Li4La4SiGe5 (Cm)

Li4La4SiGe5 was built from Li2La2Ge3 (Cmcm) by replacing 16.7% of the Ge by Si in an ordered pattern.

Method
PBEsol: plane-wave DFT (VASP), gave the structure
PET-MAD-S 1.6: machine-learned potential, relaxed for itself

Computing times, on virtual CPUs of a shared Intel Xeon server
Method | k-points | One run
PBEsol (VASP) | 6×4×6 | 3.9 min on 8 CPUs
HSE06 (VASP) | 3×2×3 | 3.9 min on 8 CPUs
PET-MAD-S 1.6 | n/a | under 1 s on 1 CPU
One run is the wall time to compute the 14-atom cell from scratch, at fixed geometry with those k-points, plus any analysis of its bands, orbitals and charges, which differs between methods.

Properties
Property | Method and value
Formation energy (eV/atom) | PBEsol gives −0.744, PET-MAD-S 1.6 gives −0.795
Volume per atom (Å³) | PBEsol gives 20.83, PET-MAD-S 1.6 gives 21.67
Bulk modulus (GPa) | PET-MAD-S 1.6 gives 57

It has no band gap in PBEsol.

Stability
At 0 K, PET-MAD-S 1.6 finds no imaginary vibration in a supercell of 56 atoms. Its PBEsol energy of mixing from Li2La2Ge3 and Li2La2Si3 in the Cmcm structure is −5 meV/atom.

Structure
The crystal is monoclinic (Cm). Its primitive cell in POSCAR format:
Li4La4SiGe5
1.0
4.4909 0 0
0 0.0006 6.914
2.2454 -9.3935 -0.0008
Li Si Ge La
4 1 5 4
Direct
0.1896 0.5595 0.6207
0.8118 0.0629 0.3764
0.8102 0.4388 0.3795
0.1874 0.9364 0.6252
0.0592 0.0729 0.8816
0.9391 0.5701 0.1219
0.9405 0.9333 0.119
0.0611 0.427 0.8778
0.2801 0.2477 0.4398
0.7203 0.751 0.5595
0.449 0.251 0.1019
0.5519 0.7516 0.8962
0.6592 0.2453 0.6816
0.3405 0.7525 0.3189